Relaxed structures: Co2NiSi2

In Co2NiSi2, every Ni atom was replaced by Pd or Ir. Each began in the structure of Co2NiSi2, and the atoms and the lattice relaxed within its symmetry.

Co2PdSi2 (P3m1), held on the lattice of Co2NiSi2, spin-polarized, relaxed in PBEsol (VASP):
{"group": "P3m1", "cell": {"a": 3.557, "c": 11.241}, "sites": [["Co", "1a", 0, 0, 0.6573], ["Co", "1a", 0, 0, 0.8584], ["Co", "1c", "2/3", "1/3", 0.1315], ["Co", "1c", "2/3", "1/3", 0.3458], ["Pd", "1a", 0, 0, 0.4454], ["Pd", "1b", "1/3", "2/3", 0.2377], ["Si", "1a", 0, 0, 0.0597], ["Si", "1b", "1/3", "2/3", 0.7584], ["Si", "1c", "2/3", "1/3", 0.5714], ["Si", "1c", "2/3", "1/3", 0.9343]]}
